TaNi3AlGa (P4mm)

This crystal was built from TaNi3Al2 (P4/mmm) by making a 1 + 1 superlattice of Al and Ga (100) planes, then rearranging the Ga and Al atoms into a pattern of space group P4mm.

How was it computed?
We optimised the atoms and lattice with plane-wave PBEsol in VASP, keeping the symmetry. For comparison we relaxed it with the machine-learned potential PET-OMat-S and r2SCAN (VASP).

Computing times, on virtual CPUs of a shared Intel Xeon server
Method | k-points | One run
PBEsol (VASP) | 14×14×4 | 2.6 min on 1 CPU
r2SCAN (VASP) | 14×14×4 | 3.5 min on 4 CPUs
MS-PBEl (VASP) | 14×14×4 | 3.2 min on 4 CPUs
RPA@r2SCAN (VASP) | n/a | 2.5 h on 16 CPUs
PET-OMat-S | n/a | under 1 s on 1 CPU
One run is the wall time to compute the 6-atom cell from scratch, at fixed geometry with those k-points, plus any analysis of its bands, orbitals and charges, which differs between methods. The RPA's time for a cell covers about twenty starts of its program, on the primitive cell and several k-meshes, which count as one run.

The properties listed below are for a state with no moment on Ni. Optical values are for the mean permittivity over polarisations, from direct transitions, broadened by 0.1 eV or more, and lack excitons, local fields and phonons. They have a k-mesh of their own (24×24×8), which can leave them a few per cent off. Free electrons have Gaussian fillings of 0.2 eV here, and an assumed damping of 0.1 eV. In tests on known metals, the reflectance of orange or red light was typically 5 points off, but up to 30 in coloured ones such as copper and gold. In tests on known crystals, the index and extinction at 193 nm were typically 0.1 off, and at times 0.6. The density of states is a broadened average over interpolated bands, and can be 20% or more from the value at the Fermi level itself.

Where are the atoms?
The crystal is tetragonal, P4mm (No. 99), with a = 2.841 Å, c = 9.260 Å. Its sites are Ga 1a (0, 0, 0.659); Al 1a (0, 0, 0.345); Ni 1b (1/2, 1/2, 0.501), 1b (1/2, 1/2, 0.809), 1b (1/2, 1/2, 0.195); Ta 1a (0, 0, 0.002).

What does the calculation predict?
Formation energy (eV/atom): PBEsol gives −0.446, PET-OMat-S gives −0.410, r2SCAN gives −0.425
Volume per atom (Å³): PBEsol gives 12.46, PET-OMat-S gives 12.85, r2SCAN gives 12.54
Reflectance at 589 nm (%): PBEsol gives 39.6, r2SCAN gives 39.3
Refractive index at 589 nm: PBEsol gives 2.67, r2SCAN gives 2.32
Extinction coefficient at 193 nm: PBEsol gives 2.60, r2SCAN gives 2.64
Bulk modulus (GPa): PET-OMat-S gives 172
Density of states at E_F (states/eV per atom): PBEsol gives 0.69, r2SCAN gives 0.67

It has no band gap in PBEsol, and the states at the Fermi level are mainly Ni d and Ta d.

What is known of its stability?
At 0 K, PET-OMat-S finds no imaginary vibration in a supercell of 24 atoms. The RPA's numerical error is about 5 meV per atom in a crystal with a clear gap and 15 in one without, or at times three times that, so it doesn't resolve smaller differences. Its formation energies count from magnetic elements whose own energies can be 0.1 to 0.2 eV per atom off. In RPA@r2SCAN (VASP), at the PBEsol geometry and so with some strain energy, this crystal's formation energy from the elements is −0.396 eV/atom.